Crystal record: RuPt4 (R-3m)

The starting structure is a calculated one from the Alexandria database (agm005544252).

Method
We optimised the atoms and lattice with plane-wave r2SCAN in our DFT code, keeping the symmetry. For comparison we relaxed it with the hybrid HSE06 (our DFT code), PBEsol (our DFT code) and the machine-learned potential MACE-MPA-0.

Computing times, on virtual CPUs of a shared AMD EPYC server
Method | k-points | One run
r2SCAN (our DFT code) | 14×14×14 | 1.8 min on 1 CPU
r2SCAN (VASP) | 14×14×14 | not given
PBEsol (our DFT code) | 14×14×14 | 68 s on 1 CPU
rMS-RPBEl (VASP) | 14×14×14 | not given
r2SCAN+rVV10 (our DFT code) | 14×14×14 | 61 s on 1 CPU
HISS (our DFT code) | 11×11×11 | 64 s on 12 CPUs
HSE06 (our DFT code) | 11×11×11 | 44 s on 12 CPUs
MACE-MPA-0 | n/a | under 1 s on 1 CPU
PBEsol+DMFT (w2dynamics) | 14×14×14 | not given
One run is the wall time to compute the 5-atom cell from scratch, at fixed geometry with those k-points, plus any analysis of its bands, orbitals and charges, which differs between methods. DMFT's k-points and times are for primitive cells, which can have fewer atoms, and one run covers its bands and all the iterations of its loop.

HSE06 tends to make a metal's bands too wide and its moments too large, so a GGA is often nearer to measurement. The density of states is a broadened average over interpolated bands, and can be 20% or more from the value at the Fermi level itself.

Properties
Property | Method and value
Formation energy (eV/atom) | r2SCAN gives 0.004, HSE06 gives −0.002, PBEsol gives 0.003, MACE-MPA-0 gives −0.003
Volume per atom (Å³) | r2SCAN gives 14.93, HSE06 gives 14.74, PBEsol gives 14.69, MACE-MPA-0 gives 15.29
Bulk modulus (GPa) | PBEsol gives 298, MACE-MPA-0 gives 272
Density of states at E_F (states/eV per atom) | r2SCAN gives 1.33, HSE06 gives 0.99, PBEsol gives 1.38
Shear modulus (GPa) | PBEsol gives 98, MACE-MPA-0 gives 79
Debye temperature from elasticity (K) | PBEsol gives 303, MACE-MPA-0 gives 274
Highest phonon at Γ (cm⁻¹) | r2SCAN gives 217, HSE06 gives 231, PBEsol gives 222, MACE-MPA-0 gives 203

It has no band gap in r2SCAN, and the states at the Fermi level are mainly Pt d and Ru d. It has none in HISS or HSE06 either. Dynamical mean-field theory (PBEsol+DMFT in w2dynamics; U = 4.7 eV and J = 0.62 eV on Ru d) describes the paramagnet at 600 K. Such results depend on U and J. The paramagnet is a Fermi liquid. It has a mass enhancement of 1.1 and no large unscreened d moment.

Stability
At 0 K, r2SCAN finds no imaginary vibration at the zone centre.

Structure
The crystal is trigonal (R-3m). Its primitive cell in fractional coordinates:
a, b, c = 2.762, 2.762, 11.414 Å; α, β, γ = 96.95°, 96.95°, 60°
Ru 0 0 0
Pt 0.2011 0.2011 0.6032
Pt 0.7989 0.7989 0.3968
Pt 0.397 0.397 0.191
Pt 0.603 0.603 0.809